Relaxed structures: NaNO3

The amount of F in NaNO3 was varied, by putting it in place of one O atom in cells of 20 and 10 atoms. In each cell the atoms and the lattice relaxed.

NaNO3 (R-3c), relaxed in r2SCAN (VASP):
{"group": "R-3c", "cell": {"a": 5.067, "c": 16.241}, "sites": [["N", "6a", 0, 0, 0.25], ["Na", "6b", 0, 0, 0], ["O", "18e", 0, 0.2485, 0.75]]}

F substituting for O in NaNO3 (R-3c), 8.33% F, spin-polarized, relaxed in r2SCAN (VASP):
20
Lattice="-5.067 0.0274 -0.0161 2.5568 -4.4592 0.0065 2.576 -1.4914 10.9458" pbc="T T T"
N -0.096 -2.828 1.086
F 0.947 -4.622 1.365
O -1.245 -3.068 1.406
O 0.638 -1.941 1.469
Na -2.492 -1.448 2.853
O -1.248 -4.407 4.119
O 1.919 -3.366 4.149
N 2.559 -4.449 4.171
O -0.612 -1.086 4.225
Na 0.034 -2.963 5.492
O -1.875 -2.515 6.841
O 1.288 -1.479 6.835
N -2.52 -1.434 6.844
O 0.646 -4.792 6.883
Na 2.583 -4.426 8.165
O 1.286 -2.96 9.5
N 0.029 -2.905 9.543
O -0.557 -1.792 9.544
O -0.644 -3.969 9.587
Na 5.071 -5.903 10.829

F substituting for O in NaNO3 (R-3c), 8.33% F, spin-polarized, relaxed in PBEsol (Quantum ESPRESSO):
20
Lattice="-5.1129 0.0251 -0.0364 2.5777 -4.4993 0.0167 2.6416 -1.504 11.2408" pbc="T T T"
N -0.078 -2.906 1.135
O -1.233 -3.14 1.43
F -1.623 -0.189 1.371
O 0.648 -2.024 1.536
Na -2.475 -1.451 2.932
O -1.241 -4.436 4.231
N 2.614 -4.474 4.301
O 1.977 -3.39 4.28
O -0.581 -1.067 4.341
Na 0.054 -2.975 5.638
O -1.881 -2.521 7.011
O 1.334 -1.476 7.015
N -2.522 -1.439 7.011
O 0.67 -4.841 7.061
Na 2.626 -4.456 8.392
O 1.302 -2.97 9.737
O -0.62 -3.99 9.821
N 0.047 -2.924 9.777
O -0.545 -1.816 9.773
Na 5.135 -5.945 11.11

F substituting for O in NaNO3 (R-3c), 8.33% F, spin-polarized, relaxed in LDA (CP2K):
20
Lattice="-5.0135 0.0112 0.002 2.5159 -4.3866 0.0004 2.5064 -1.4691 10.5335" pbc="T T T"
N -0.11 -2.801 1.044
F 0.897 -4.469 1.322
O -1.26 -3.027 1.379
O 0.599 -1.881 1.406
Na -2.492 -1.434 2.744
O -1.264 -4.36 3.97
N 2.494 -4.375 4.008
O 1.866 -3.289 3.993
O -0.644 -1.074 4.067
Na 0 -2.922 5.273
O 0.602 -4.72 6.631
O -1.866 -2.508 6.596
O 1.243 -1.47 6.583
N -2.516 -1.434 6.602
Na 2.524 -4.365 7.859
O -0.669 -3.947 9.242
N 0 -2.885 9.197
O 1.253 -2.936 9.159
O -0.587 -1.777 9.191
Na 4.991 -5.833 10.418

F substituting for O in NaNO3 (R-3c), 16.7% F, spin-polarized, relaxed in r2SCAN (VASP):
10
Lattice="-5.0786 0.0386 -0.0173 2.5681 -4.5312 0.0229 2.5456 1.4673 5.5184" pbc="T T T"
N -0.122 -2.83 1.138
O -1.281 -3.083 1.404
F -1.634 -0.122 1.37
O 0.589 -1.952 1.578
Na -2.498 -1.423 2.852
O 1.218 0.034 4.069
O 1.939 -3.341 4.168
N -0.036 0.082 4.173
O -0.697 -0.98 4.312
Na -0.054 -2.962 5.403

F substituting for O in NaNO3 (R-3c), 16.7% F, spin-polarized, relaxed in PBEsol (Quantum ESPRESSO):
10
Lattice="-5.1087 0.0567 -0.1096 2.599 -4.6082 0.0912 2.6549 1.4549 5.7722" pbc="T T T"
N -0.059 -2.947 1.254
F -1.62 -0.173 1.348
O -1.238 -3.193 1.411
O 0.619 -2.109 1.799
Na -2.432 -1.432 2.917
O 1.283 0.044 4.222
N 0.033 0.114 4.325
O 2.06 -3.377 4.376
O -0.649 -0.933 4.474
Na 0.018 -2.954 5.556

F substituting for O in NaNO3 (R-3c), 16.7% F, spin-polarized, relaxed in LDA (CP2K):
10
Lattice="-5.0234 0.0135 0.0188 2.5185 -4.4318 -0.0008 2.4868 1.4574 5.2865" pbc="T T T"
N -0.141 -2.792 1.081
F -1.635 -0.036 1.346
O -1.297 -3.037 1.382
O 0.542 -1.868 1.479
Na 2.515 -1.432 2.713
O 1.19 0.014 3.921
O 1.872 -3.258 3.986
N -0.062 0.067 4.012
O -0.727 -0.989 4.138
Na -0.074 -2.918 5.197
